Relaxed structures: Ta3NbN4

In Ta3NbN4, every Ta atom was replaced by Ti, V or Hf. Each began in the structure of Ta3NbN4, and the atoms and the lattice relaxed within its symmetry.

Ta3NbN4 (Pmm2), relaxed in PBEsol:
{"group": "Pmm2", "cell": {"a": 2.927, "b": 5.736, "c": 5.069}, "sites": [["N", "2g", 0, 0.2487, 0.3315], ["N", "2h", 0.5, 0.2499, 0.8352], ["Nb", "1d", 0.5, 0.5, 0.4992], ["Ta", "1a", 0, 0, 0.9999], ["Ta", "1b", 0, 0.5, 0.0009], ["Ta", "1c", 0.5, 0, 0.4999]]}

Ta3NbN4 (Pmm2), relaxed in r2SCAN:
{"group": "Pmm2", "cell": {"a": 2.94, "b": 5.766, "c": 5.093}, "sites": [["N", "2g", 0, 0.2483, 0.3311], ["N", "2h", 0.5, 0.2497, 0.8356], ["Nb", "1d", 0.5, 0.5, 0.4991], ["Ta", "1a", 0, 0, 0], ["Ta", "1b", 0, 0.5, 0.001], ["Ta", "1c", 0.5, 0, 0.4998]]}

Ti3NbN4 (Pmm2), spin-polarized, relaxed in r2SCAN (doubtful):
{"group": "Pmm2", "cell": {"a": 2.907, "b": 5.492, "c": 5.037}, "sites": [["N", "2g", 0, 0.2479, 0.3309], ["N", "2h", 0.5, 0.2479, 0.8361], ["Nb", "1d", 0.5, 0.5, 0.502], ["Ti", "1a", 0, 0, 0.9998], ["Ti", "1b", 0, 0.5, 0.9969], ["Ti", "1c", 0.5, 0, 0.5007]]}

V3NbN4 (Pmm2), relaxed in PBEsol:
{"group": "Pmm2", "cell": {"a": 2.78, "b": 5.37, "c": 4.804}, "sites": [["N", "2g", 0, 0.2387, 0.3267], ["N", "2h", 0.5, 0.2436, 0.8402], ["Nb", "1d", 0.5, 0.5, 0.5013], ["V", "1a", 0, 0, 0.0003], ["V", "1b", 0, 0.5, 0.999], ["V", "1c", 0.5, 0, 0.4989]]}

V3NbN4 (Pmm2), relaxed in r2SCAN:
{"group": "Pmm2", "cell": {"a": 2.798, "b": 5.399, "c": 4.833}, "sites": [["N", "2g", 0, 0.2388, 0.3273], ["N", "2h", 0.5, 0.2436, 0.8396], ["Nb", "1d", 0.5, 0.5, 0.5014], ["V", "1a", 0, 0, 0.0004], ["V", "1b", 0, 0.5, 0.9985], ["V", "1c", 0.5, 0, 0.499]]}

Hf3NbN4 (Pmm2), relaxed in r2SCAN:
{"group": "Pmm2", "cell": {"a": 3.048, "b": 5.775, "c": 5.289}, "sites": [["Hf", "1a", 0, 0, 0.0033], ["Hf", "1b", 0, 0.5, 0.9959], ["Hf", "1c", 0.5, 0, 0.5027], ["N", "2g", 0, 0.2536, 0.3341], ["N", "2h", 0.5, 0.2482, 0.8316], ["Nb", "1d", 0.5, 0.5, 0.5]]}

V3NbN4 (Pmm2), held on the lattice of Ta3NbN4, relaxed in PBEsol:
{"group": "Pmm2", "cell": {"a": 2.927, "b": 5.736, "c": 5.069}, "sites": [["N", "2g", 0, 0.2404, 0.3304], ["N", "2h", 0.5, 0.2448, 0.8367], ["Nb", "1d", 0.5, 0.5, 0.5022], ["V", "1a", 0, 0, 0.0016], ["V", "1b", 0, 0.5, 0.997], ["V", "1c", 0.5, 0, 0.4983]]}

V3NbN4 (Pmm2), held on the lattice of Ta3NbN4, relaxed in r2SCAN:
{"group": "Pmm2", "cell": {"a": 2.94, "b": 5.766, "c": 5.093}, "sites": [["N", "2g", 0, 0.2403, 0.3312], ["N", "2h", 0.5, 0.2448, 0.8361], ["Nb", "1d", 0.5, 0.5, 0.5025], ["V", "1a", 0, 0, 0.0016], ["V", "1b", 0, 0.5, 0.9962], ["V", "1c", 0.5, 0, 0.4985]]}
